Computed properties of ZnCu6Si (P-6m2)

This crystal was built from AuCu6Si (P-6m2) by replacing Au by Zn.

Our DFT code relaxed the cell in r2SCAN, with our DFT code's soft PAW datasets, plane waves to 500 eV, Gaussian smearing of 0.1 eV. A copy was also relaxed with PBEsol (our DFT code) and the machine-learned potential PET-MAD-S 1.6.

Computing times, on virtual CPUs of a shared AMD EPYC server
Method | k-points | One run
r2SCAN (our DFT code) | 8×8×9 | 67 s on 1 CPU
PBEsol (our DFT code) | 8×8×9 | 37 s on 1 CPU
TM (VASP) | 8×8×9 | not given
r2SCAN+rVV10 (VASP) | 8×8×9 | not given
HSE06 (our DFT code) | 7×7×7 | 2.3 min on 6 CPUs
PET-MAD-S 1.6 | n/a | under 1 s on 1 CPU
One run is the wall time to compute the 8-atom cell from scratch, at fixed geometry with those k-points, plus any analysis of its bands, orbitals and charges, which differs between methods.

The resistivity is only the part that phonons cause in a perfect, ordered crystal, by the Boltzmann equation with harmonic phonons and no thermal expansion. In tests, half of 74 compounds measured 1.1 to 2 times r2SCAN's value, or 1.2 to 2.1 times PBEsol's, in part from their defects. A quarter measured more, carbides often several times as much, and a few about a third less than was computed. The mean over directions is the inverse of the mean conductivity, and is near a polycrystal's value.

Formation energy (eV/atom): r2SCAN gives −0.072, PBEsol gives −0.101, PET-MAD-S 1.6 gives −0.089
Volume per atom (Å³): r2SCAN gives 11.72, PBEsol gives 11.61, PET-MAD-S 1.6 gives 11.73
Resistivity from phonons at 300 K (mean over directions), in μΩ cm: r2SCAN gives 6.77, PBEsol gives 6.50
Bulk modulus (GPa): PBEsol gives 162, PET-MAD-S 1.6 gives 137

It has no band gap in r2SCAN. It has none in HSE06 either.

At 0 K, r2SCAN finds no imaginary vibration in a supercell of 96 atoms.

data_ZnCu6Si
_symmetry_space_group_name_H-M 'P-6m2'
_symmetry_Int_Tables_number 187
_cell_length_a 5.107
_cell_length_b 5.107
_cell_length_c 4.152
_cell_angle_alpha 90
_cell_angle_beta 90
_cell_angle_gamma 120
loop_
_atom_site_label
_atom_site_fract_x
_atom_site_fract_y
_atom_site_fract_z
Si1 0 0 0.5
Cu1 0.1652 0.3303 0
Cu2 0.0021 0.5011 0.5
Zn1 0.6667 0.3333 0